Relaxed structures: LaLuAl2O6

In LaLuAl2O6, every Lu atom was replaced by Sc, Y or Bi. Each began in the structure of LaLuAl2O6, and the atoms and the lattice relaxed within its symmetry.

LaLuAl2O6 (Imm2), relaxed in PBEsol (GPAW):
{"group": "Imm2", "cell": {"a": 5.295, "b": 7.471, "c": 5.298}, "sites": [["Al", "4d", 0, 0.2494, 0.5005], ["La", "2a", 0, 0, 0.9975], ["Lu", "2b", 0, 0.5, 0.0219], ["O", "2a", 0, 0, 0.4355], ["O", "2b", 0, 0.5, 0.5993], ["O", "8e", 0.2376, 0.2951, 0.2362]]}

LaBiAl2O6 (Imm2), relaxed in PBEsol (GPAW):
{"group": "Imm2", "cell": {"a": 5.352, "b": 7.528, "c": 5.398}, "sites": [["Al", "4d", 0, 0.2496, 0.5011], ["Bi", "2b", 0, 0.5, 0.0282], ["La", "2a", 0, 0, 0.0025], ["O", "2a", 0, 0, 0.4424], ["O", "2b", 0, 0.5, 0.5551], ["O", "8e", 0.2447, 0.2839, 0.2424]]}
